Relaxed structures: Zn3S2Se

Hydrostatic pressure was applied to Zn3S2Se. The atoms and the lattice relaxed at each pressure.

Zn3S2Se (P3m1), relaxed in PW91 (Quantum ESPRESSO):
{"group": "P3m1", "cell": {"a": 3.909, "c": 9.583}, "sites": [["S", "1b", "1/3", "2/3", 0.0874], ["S", "1c", "2/3", "1/3", 0.4116], ["Se", "1a", 0, 0, 0.7515], ["Zn", "1a", 0, 0, 0.0096], ["Zn", "1b", "1/3", "2/3", 0.3335], ["Zn", "1c", "2/3", "1/3", 0.6564]]}

Zn3S2Se (P3m1), relaxed in PBE+D3 (CP2K):
{"group": "P3m1", "cell": {"a": 3.882, "c": 9.512}, "sites": [["S", "1b", "1/3", "2/3", 0.0874], ["S", "1c", "2/3", "1/3", 0.411], ["Se", "1a", 0, 0, 0.7517], ["Zn", "1a", 0, 0, 0.0102], ["Zn", "1b", "1/3", "2/3", 0.3336], ["Zn", "1c", "2/3", "1/3", 0.6561]]}

Zn3S2Se (P3m1), at 1.5 GPa, relaxed in PBEsol (VASP):
{"group": "P3m1", "cell": {"a": 3.829, "c": 9.39}, "sites": [["S", "1b", "1/3", "2/3", 0.0873], ["S", "1c", "2/3", "1/3", 0.4112], ["Se", "1a", 0, 0, 0.752], ["Zn", "1a", 0, 0, 0.0101], ["Zn", "1b", "1/3", "2/3", 0.3335], ["Zn", "1c", "2/3", "1/3", 0.656]]}

Zn3S2Se (P3m1), at 3 GPa, relaxed in PBEsol (VASP):
{"group": "P3m1", "cell": {"a": 3.806, "c": 9.334}, "sites": [["S", "1b", "1/3", "2/3", 0.0873], ["S", "1c", "2/3", "1/3", 0.411], ["Se", "1a", 0, 0, 0.7522], ["Zn", "1a", 0, 0, 0.0102], ["Zn", "1b", "1/3", "2/3", 0.3336], ["Zn", "1c", "2/3", "1/3", 0.6558]]}

Zn3S2Se (P3m1), at 6 GPa, relaxed in PBEsol (VASP):
{"group": "P3m1", "cell": {"a": 3.766, "c": 9.234}, "sites": [["S", "1b", "1/3", "2/3", 0.0872], ["S", "1c", "2/3", "1/3", 0.4107], ["Se", "1a", 0, 0, 0.7526], ["Zn", "1a", 0, 0, 0.0105], ["Zn", "1b", "1/3", "2/3", 0.3336], ["Zn", "1c", "2/3", "1/3", 0.6555]]}

Zn3S2Se (P3m1), at 6 GPa, relaxed in PW91 (Quantum ESPRESSO):
{"group": "P3m1", "cell": {"a": 3.811, "c": 9.345}, "sites": [["S", "1b", "1/3", "2/3", 0.0872], ["S", "1c", "2/3", "1/3", 0.4109], ["Se", "1a", 0, 0, 0.7523], ["Zn", "1a", 0, 0, 0.0102], ["Zn", "1b", "1/3", "2/3", 0.3336], ["Zn", "1c", "2/3", "1/3", 0.6557]]}

Zn3S2Se (P3m1), at 6 GPa, relaxed in PBE+D3 (CP2K):
{"group": "P3m1", "cell": {"a": 3.79, "c": 9.294}, "sites": [["S", "1b", "1/3", "2/3", 0.0873], ["S", "1c", "2/3", "1/3", 0.4104], ["Se", "1a", 0, 0, 0.7525], ["Zn", "1a", 0, 0, 0.0106], ["Zn", "1b", "1/3", "2/3", 0.3339], ["Zn", "1c", "2/3", "1/3", 0.6554]]}
